Relaxed structures: Hf2N

In Hf2N, every Hf atom was replaced by Ti or Zr. Each began in the structure of Hf2N, and the atoms and the lattice relaxed within its symmetry.

Hf2N (P-3m1), relaxed in BEEF-vdW (VASP):
{"group": "P-3m1", "cell": {"a": 3.232, "c": 5.182}, "sites": [["Hf", "2d", "1/3", "2/3", 0.248], ["N", "1a", 0, 0, 0]]}

Hf2N (P-3m1), relaxed in AM05 (Quantum ESPRESSO):
{"group": "P-3m1", "cell": {"a": 3.203, "c": 5.134}, "sites": [["Hf", "2d", "1/3", "2/3", 0.2455], ["N", "1a", 0, 0, 0]]}

Hf2N (P-3m1), relaxed in HSEsol (our DFT code):
{"group": "P-3m1", "cell": {"a": 3.205, "c": 5.137}, "sites": [["Hf", "2d", "1/3", "2/3", 0.2461], ["N", "1a", 0, 0, 0]]}

Ti2N (P-3m1), relaxed in BEEF-vdW (VASP):
{"group": "P-3m1", "cell": {"a": 3.0, "c": 4.796}, "sites": [["N", "1a", 0, 0, 0], ["Ti", "2d", "1/3", "2/3", 0.2475]]}

Ti2N (P-3m1), relaxed in AM05 (Quantum ESPRESSO):
{"group": "P-3m1", "cell": {"a": 2.97, "c": 4.75}, "sites": [["N", "1a", 0, 0, 0], ["Ti", "2d", "1/3", "2/3", 0.2443]]}

Ti2N (P-3m1), relaxed in r2SCAN+SOC (our DFT code):
{"group": "P-3m1", "cell": {"a": 2.991, "c": 4.779}, "sites": [["N", "1a", 0, 0, 0], ["Ti", "2d", "1/3", "2/3", 0.2461]]}

Ti2N (P-3m1), relaxed in HSEsol (our DFT code):
{"group": "P-3m1", "cell": {"a": 2.954, "c": 4.724}, "sites": [["N", "1a", 0, 0, 0], ["Ti", "2d", "1/3", "2/3", 0.2466]]}

Zr2N (P-3m1), relaxed in BEEF-vdW (VASP):
{"group": "P-3m1", "cell": {"a": 3.289, "c": 5.27}, "sites": [["N", "1a", 0, 0, 0], ["Zr", "2d", "1/3", "2/3", 0.2424]]}

Zr2N (P-3m1), relaxed in r2SCAN+SOC (our DFT code):
{"group": "P-3m1", "cell": {"a": 3.289, "c": 5.258}, "sites": [["N", "1a", 0, 0, 0], ["Zr", "2d", "1/3", "2/3", 0.2403]]}

Zr2N (P-3m1), relaxed in HSEsol (our DFT code):
{"group": "P-3m1", "cell": {"a": 3.269, "c": 5.188}, "sites": [["N", "1a", 0, 0, 0], ["Zr", "2d", "1/3", "2/3", 0.2368]]}

Ti2N (P-3m1), held on the lattice of Hf2N, relaxed in r2SCAN (our DFT code):
{"group": "P-3m1", "cell": {"a": 3.227, "c": 5.158}, "sites": [["N", "1a", 0, 0, 0], ["Ti", "2d", "1/3", "2/3", 0.2155]]}

Ti2N (P-3m1), held on the lattice of Hf2N, relaxed in PBEsol (our DFT code):
{"group": "P-3m1", "cell": {"a": 3.205, "c": 5.129}, "sites": [["N", "1a", 0, 0, 0], ["Ti", "2d", "1/3", "2/3", 0.2116]]}

Ti2N (P-3m1), held on the lattice of Hf2N, relaxed in BEEF-vdW (VASP):
{"group": "P-3m1", "cell": {"a": 3.232, "c": 5.181}, "sites": [["N", "1a", 0, 0, 0], ["Ti", "2d", "1/3", "2/3", 0.2165]]}

Ti2N (P-3m1), held on the lattice of Hf2N, relaxed in r2SCAN+SOC (our DFT code):
{"group": "P-3m1", "cell": {"a": 3.224, "c": 5.155}, "sites": [["N", "1a", 0, 0, 0], ["Ti", "2d", "1/3", "2/3", 0.2159]]}

Ti2N (P-3m1), held on the lattice of Hf2N, relaxed in HSEsol (our DFT code):
{"group": "P-3m1", "cell": {"a": 3.206, "c": 5.137}, "sites": [["N", "1a", 0, 0, 0], ["Ti", "2d", "1/3", "2/3", 0.2121]]}

Ti2N (P-3m1), held on the lattice of Hf2N, relaxed in HSE06 (our DFT code):
{"group": "P-3m1", "cell": {"a": 3.226, "c": 5.176}, "sites": [["N", "1a", 0, 0, 0], ["Ti", "2d", "1/3", "2/3", 0.2126]]}
